Computed properties of Sr4SiGe3F4 (Pm)

This crystal was derived from SrGeF (R-3m) by replacing 25% of the Ge by Si in an ordered pattern.

How was it computed?
Structure relaxed by HSE06 in the program VASP. Also run on that structure: G0W0@r2SCAN (VASP). Relaxed separately: r2SCAN (VASP).

Computing times, on virtual CPUs of a shared Intel Xeon server
Method | k-points | One run
HSE06 (VASP) | 4×3×2 | 12 min on 16 CPUs
r2SCAN (VASP) | 7×4×3 | 4.5 min on 6 CPUs
TASK (VASP) | 7×4×3 | 8.2 min on 2 CPUs
HSEsol (VASP) | 4×2×2 | 4.7 min on 16 CPUs
G0W0@r2SCAN (VASP) | 4×2×2 | 13 min on 16 CPUs
One run is the wall time to compute the 12-atom cell from scratch, at fixed geometry with those k-points, plus any analysis of its bands, orbitals and charges, which differs between methods. Semilocal runs correct the energies, forces and stresses of HSE06 (VASP) for a coarse k-mesh, and a single run's time leaves them out.

The G0W0@r2SCAN gap is rough, as its basis and k-mesh aren't fully converged. The HSE06 k-mesh is coarse, which can put its gap about 0.05 eV off.

Where are the atoms?
The crystal is monoclinic (Pm). Its primitive cell in fractional coordinates:
a, b, c = 4.062, 7.034, 9.042 Å; α, β, γ = 105.04°, 90°, 90°
F 0.5 0.3017 0.4059
F 0 0.8024 0.4066
F 0 0.1975 0.5929
F 0.5 0.6981 0.5933
Si 0 0.6482 0.9462
Ge 0.5 0.148 0.942
Ge 0.5 0.8473 0.0548
Ge 0 0.3563 0.0563
Sr 0.5 0.4002 0.6968
Sr 0 0.8975 0.6959
Sr 0 0.1012 0.3035
Sr 0.5 0.6017 0.3057

Sr has 4 F at 2.50 to 2.54 Å; Si has 3 Ge at 2.50 to 2.52 Å.

What does the calculation predict?
Property | Method and value
Band gap (eV) | HSE06 gives 1.22, G0W0@r2SCAN gives 1.46, r2SCAN gives 0.86
Formation energy (eV/atom) | HSE06 gives −2.239, r2SCAN gives −2.360
Volume per atom (Å³) | HSE06 gives 20.79, r2SCAN gives 20.69
Harmonic-mean hole mass (m_e) | r2SCAN gives 0.95

TASK in the program VASP disagrees on the harmonic-mean hole mass, giving 1.46 m_e.

What is known of its stability?
At 0 K, the machine-learned potential PET-MAD-S 1.6+D3(BJ) finds no imaginary vibration in a supercell of 48 atoms.